Relaxed structures: Mg4IrZn

In Mg4IrZn, one Ir atom in 8 was replaced by Co, Cu or Pt. All runs used one cell of 48 atoms, in which the atoms and the lattice relaxed.

Mg4IrZn (I4/mcm), relaxed in r2SCAN:
{"group": "I4/mcm", "cell": {"a": 6.45, "c": 11.002}, "sites": [["Ir", "4a", 0, 0, 0.25], ["Mg", "16l", 0.1742, 0.3258, 0.1378], ["Zn", "4c", 0, 0, 0]]}

Mg4IrZn (I4/mcm), relaxed in PBEsol:
{"group": "I4/mcm", "cell": {"a": 6.453, "c": 10.914}, "sites": [["Ir", "4a", 0, 0, 0.25], ["Mg", "16l", 0.1731, 0.3269, 0.1376], ["Zn", "4c", 0, 0, 0]]}

Mg4IrZn (I4/mcm), relaxed in HSE06:
{"group": "I4/mcm", "cell": {"a": 6.477, "c": 11.048}, "sites": [["Ir", "4a", 0, 0, 0.25], ["Mg", "16l", 0.1746, 0.3254, 0.1388], ["Zn", "4c", 0, 0, 0]]}

Co substituting for Ir in Mg4IrZn (I4/mcm), 1 in 8, relaxed in r2SCAN:
{"group": "I422", "cell": {"a": 9.101, "c": 21.986}, "sites": [["Co", "2a", 0, 0, 0], ["Ir", "2b", 0, 0, 0.5], ["Ir", "4c", 0, 0.5, 0], ["Ir", "4d", 0, 0.5, 0.25], ["Ir", "4e", 0, 0, 0.251], ["Mg", "16k", 0.0737, 0.2469, 0.9441], ["Mg", "16k", 0.0752, 0.2491, 0.8063], ["Mg", "16k", 0.0754, 0.2503, 0.3063], ["Mg", "16k", 0.0785, 0.2504, 0.4443], ["Zn", "4e", 0, 0, 0.1243], ["Zn", "4e", 0, 0, 0.3756], ["Zn", "8f", 0, 0.5, 0.1245]]}

Co substituting for Ir in Mg4IrZn (I4/mcm), 1 in 8, relaxed in PBEsol:
{"group": "I422", "cell": {"a": 9.105, "c": 21.816}, "sites": [["Co", "2a", 0, 0, 0], ["Ir", "2b", 0, 0, 0.5], ["Ir", "4c", 0, 0.5, 0], ["Ir", "4d", 0, 0.5, 0.25], ["Ir", "4e", 0, 0, 0.2508], ["Mg", "16k", 0.075, 0.2468, 0.944], ["Mg", "16k", 0.0763, 0.2492, 0.8065], ["Mg", "16k", 0.0764, 0.2502, 0.3064], ["Mg", "16k", 0.0791, 0.2503, 0.4441], ["Zn", "4e", 0, 0, 0.124], ["Zn", "4e", 0, 0, 0.3755], ["Zn", "8f", 0, 0.5, 0.1246]]}

Co substituting for Ir in Mg4IrZn (I4/mcm), 1 in 8, relaxed in HSE06:
{"group": "I422", "cell": {"a": 9.144, "c": 22.07}, "sites": [["Co", "2a", 0, 0, 0], ["Ir", "2b", 0, 0, 0.5], ["Ir", "4c", 0, 0.5, 0], ["Ir", "4d", 0, 0.5, 0.25], ["Ir", "4e", 0, 0, 0.2518], ["Mg", "16k", 0.0725, 0.2458, 0.9444], ["Mg", "16k", 0.0743, 0.2488, 0.8056], ["Mg", "16k", 0.0754, 0.2505, 0.306], ["Mg", "16k", 0.0778, 0.2503, 0.4448], ["Zn", "4e", 0, 0, 0.1258], ["Zn", "4e", 0, 0, 0.3757], ["Zn", "8f", 0, 0.5, 0.1244]]}

Cu substituting for Ir in Mg4IrZn (I4/mcm), 1 in 8, relaxed in r2SCAN:
{"group": "I422", "cell": {"a": 9.109, "c": 22.088}, "sites": [["Cu", "2a", 0, 0, 0], ["Ir", "2b", 0, 0, 0.5], ["Ir", "4c", 0, 0.5, 0], ["Ir", "4d", 0, 0.5, 0.25], ["Ir", "4e", 0, 0, 0.2531], ["Mg", "16k", 0.0724, 0.2506, 0.9422], ["Mg", "16k", 0.0743, 0.2505, 0.3069], ["Mg", "16k", 0.0748, 0.2483, 0.8056], ["Mg", "16k", 0.0793, 0.2506, 0.4445], ["Zn", "4e", 0, 0, 0.1278], ["Zn", "4e", 0, 0, 0.3767], ["Zn", "8f", 0, 0.5, 0.1252]]}

Cu substituting for Ir in Mg4IrZn (I4/mcm), 1 in 8, relaxed in PBEsol:
{"group": "I422", "cell": {"a": 9.113, "c": 21.919}, "sites": [["Cu", "2a", 0, 0, 0], ["Ir", "2b", 0, 0, 0.5], ["Ir", "4c", 0, 0.5, 0], ["Ir", "4d", 0, 0.5, 0.25], ["Ir", "4e", 0, 0, 0.2532], ["Mg", "16k", 0.0735, 0.2503, 0.9422], ["Mg", "16k", 0.0757, 0.2506, 0.307], ["Mg", "16k", 0.0757, 0.2483, 0.8057], ["Mg", "16k", 0.0801, 0.2506, 0.4444], ["Zn", "4e", 0, 0, 0.1278], ["Zn", "4e", 0, 0, 0.3767], ["Zn", "8f", 0, 0.5, 0.1252]]}

Cu substituting for Ir in Mg4IrZn (I4/mcm), 1 in 8, relaxed in HSE06:
{"group": "I422", "cell": {"a": 9.159, "c": 22.187}, "sites": [["Cu", "2a", 0, 0, 0], ["Ir", "2b", 0, 0, 0.5], ["Ir", "4c", 0, 0.5, 0], ["Ir", "4d", 0, 0.5, 0.25], ["Ir", "4e", 0, 0, 0.2536], ["Mg", "16k", 0.0723, 0.2521, 0.9423], ["Mg", "16k", 0.074, 0.2479, 0.8049], ["Mg", "16k", 0.074, 0.2504, 0.3064], ["Mg", "16k", 0.0788, 0.2506, 0.4451], ["Zn", "4e", 0, 0, 0.1284], ["Zn", "4e", 0, 0, 0.3769], ["Zn", "8f", 0, 0.5, 0.1256]]}

Pt substituting for Ir in Mg4IrZn (I4/mcm), 1 in 8, relaxed in r2SCAN:
{"group": "I422", "cell": {"a": 9.116, "c": 22.08}, "sites": [["Ir", "2b", 0, 0, 0.5], ["Ir", "4c", 0, 0.5, 0], ["Ir", "4d", 0, 0.5, 0.25], ["Ir", "4e", 0, 0, 0.2519], ["Mg", "16k", 0.0742, 0.2512, 0.9428], ["Mg", "16k", 0.0751, 0.2504, 0.3065], ["Mg", "16k", 0.0753, 0.2493, 0.8057], ["Mg", "16k", 0.0771, 0.2502, 0.4442], ["Pt", "2a", 0, 0, 0], ["Zn", "4e", 0, 0, 0.1273], ["Zn", "4e", 0, 0, 0.3758], ["Zn", "8f", 0, 0.5, 0.1253]]}

Pt substituting for Ir in Mg4IrZn (I4/mcm), 1 in 8, relaxed in PBEsol:
{"group": "I422", "cell": {"a": 9.122, "c": 21.901}, "sites": [["Ir", "2b", 0, 0, 0.5], ["Ir", "4c", 0, 0.5, 0], ["Ir", "4d", 0, 0.5, 0.25], ["Ir", "4e", 0, 0, 0.2518], ["Mg", "16k", 0.0756, 0.2513, 0.9428], ["Mg", "16k", 0.0763, 0.2504, 0.3066], ["Mg", "16k", 0.0763, 0.2493, 0.8058], ["Mg", "16k", 0.078, 0.2502, 0.4441], ["Pt", "2a", 0, 0, 0], ["Zn", "4e", 0, 0, 0.1271], ["Zn", "4e", 0, 0, 0.3758], ["Zn", "8f", 0, 0.5, 0.1253]]}

Pt substituting for Ir in Mg4IrZn (I4/mcm), 1 in 8, relaxed in HSE06:
{"group": "I422", "cell": {"a": 9.159, "c": 22.165}, "sites": [["Ir", "2b", 0, 0, 0.5], ["Ir", "4c", 0, 0.5, 0], ["Ir", "4d", 0, 0.5, 0.25], ["Ir", "4e", 0, 0, 0.2521], ["Mg", "16k", 0.0738, 0.2517, 0.9432], ["Mg", "16k", 0.0745, 0.2491, 0.8052], ["Mg", "16k", 0.0749, 0.2504, 0.306], ["Mg", "16k", 0.0768, 0.2503, 0.4447], ["Pt", "2a", 0, 0, 0], ["Zn", "4e", 0, 0, 0.1273], ["Zn", "4e", 0, 0, 0.376], ["Zn", "8f", 0, 0.5, 0.1254]]}
